Crystal record: PbGa2O4 (Fd-3m)

This crystal was modelled from CaIn2O4 (Fd-3m) by replacing Ca by Pb, then replacing In by Ga.

Method
We optimised the atoms and lattice with plane-wave HSE06 in VASP, keeping the symmetry. We then ran SCAN (VASP) on the result. For comparison we relaxed it with r2SCAN (VASP) and the machine-learned potential MACE-MPA-0+D3(BJ).

Computing times, on virtual CPUs of a shared AMD EPYC server
Method | k-points | One run
HSE06 (VASP) | 3×3×3 | 11 min on 16 CPUs
r2SCAN (VASP) | 5×5×5 | 4.5 min on 2 CPUs
SCAN (VASP) | 5×5×5 | 9.7 min on 1 CPU
MVS (VASP) | 5×5×5 | 6.6 min on 1 CPU
MACE-MPA-0+D3(BJ) | n/a | under 1 s on 1 CPU
One run is the wall time to compute the 14-atom cell from scratch, at fixed geometry with those k-points, plus any analysis of its bands, orbitals and charges, which differs between methods. Semilocal runs correct the energies, forces and stresses of HSE06 (VASP) for a coarse k-mesh, and a single run's time leaves them out.

Spin-orbit coupling is left out of the properties listed below, though the crystal holds Pb. The HSE06 k-mesh is coarse, which can put its gap about 0.05 eV off.

Structure
{"space_group": "Fd-3m (No. 227, origin choice 1)", "abc_angstrom": [8.931, 8.931, 8.931], "angles": [90, 90, 90], "sites": [["O", "32e", 0.102, 0.102, 0.398], ["Pb", "8a", 0, 0, 0], ["Ga", "16d", 0.125, 0.125, 0.625]]}

Ga has 6 O at 2.05 Å; Pb has 4 O at 2.29 Å.

Stability
At 0 K, MACE-MPA-0+D3(BJ) finds no imaginary vibration at the zone centre.

Properties
Property | Method and value
Band gap (eV) | HSE06 gives 3.13, r2SCAN gives 2.41, SCAN gives 2.40
Formation energy (eV/atom) | HSE06 gives −1.542, r2SCAN gives −1.696, MACE-MPA-0+D3(BJ) gives −1.703
Volume per atom (Å³) | HSE06 gives 12.72, r2SCAN gives 12.76, MACE-MPA-0+D3(BJ) gives 12.91
Bulk modulus (GPa) | MACE-MPA-0+D3(BJ) gives 117
Harmonic-mean electron mass (m_e) | r2SCAN gives 1.595
Harmonic-mean hole mass (m_e) | r2SCAN gives 1.56

In HSE06 the gap is indirect. PBEsol in the program VASP disagrees on the harmonic-mean electron mass, giving 3.086 m_e.